Pd2Sn2Te7Se (P1)

Pd2Sn2Te7Se was derived from PdSnSe4 (P-1) by relaxing it anew from a structure of space group P21/c, then replacing 87.5% of the Se by Te in an ordered pattern.

Method
PBEsol: plane-wave DFT (our DFT code), gave the structure
HSE06: hybrid DFT (VASP), at the PBEsol geometry
PET-MAD-S 1.6: machine-learned potential, relaxed for itself

Computing times, on virtual CPUs of a shared AMD EPYC server
Method | k-points | One run
PBEsol (our DFT code) | 5×5×5 | 2 min on 2 CPUs
r2SCAN (VASP) | 5×5×5 | not given
MS-B86bl (VASP) | 5×5×5 | not given
HSE06 (VASP) | 6×6×6 | not given
PET-MAD-S 1.6 | n/a | under 1 s on 1 CPU
One run is the wall time to compute the 12-atom cell from scratch, at fixed geometry with those k-points, plus any analysis of its bands, orbitals and charges, which differs between methods. HSE06 (VASP) takes its exact exchange from every second k-point along each axis.

HSE06 tends to make a metal's bands too wide and its moments too large, so a GGA is often nearer to measurement. The density of states is a broadened average over interpolated bands, and can be 20% or more from the value at the Fermi level itself.

Structure
data_Pd2Sn2Te7Se
_symmetry_space_group_name_H-M 'P1'
_symmetry_Int_Tables_number 1
_cell_length_a 6.716
_cell_length_b 6.835
_cell_length_c 7.313
_cell_angle_alpha 92.61
_cell_angle_beta 93.12
_cell_angle_gamma 90.16
loop_
_atom_site_label
_atom_site_fract_x
_atom_site_fract_y
_atom_site_fract_z
Te1 0.3598 0.9041 0.1332
Te2 0.6326 0.0671 0.8753
Te3 0.8732 0.1092 0.3909
Se1 0.1552 0.9598 0.6091
Te4 0.9065 0.6194 0.1106
Te5 0.066 0.3082 0.8736
Te6 0.4169 0.3544 0.3676
Te7 0.5981 0.6514 0.605
Pd1 0.5048 0.0054 0.4923
Pd2 0.9796 0.9931 0.053
Sn1 0.4867 0.4903 0.9834
Sn2 0.0206 0.5376 0.5058

Properties
Property | PBEsol | HSE06 | PET-MAD-S 1.6
Formation energy (eV/atom) | −0.177 | n/a | −0.183
Volume per atom (Å³) | 27.90 | n/a | 29.84
Bulk modulus (GPa) | n/a | n/a | 25
Density of states within 0.4 eV of E_F (states/eV per atom) | 0.46 | 0.34 | n/a

It has no band gap in PBEsol. It has none in HSE06 either. The hybrid HSE06 in our DFT code has no result, as it relaxes the crystal to another structure.

Stability
At 0 K, PET-MAD-S 1.6 finds no imaginary vibration in a supercell of 48 atoms.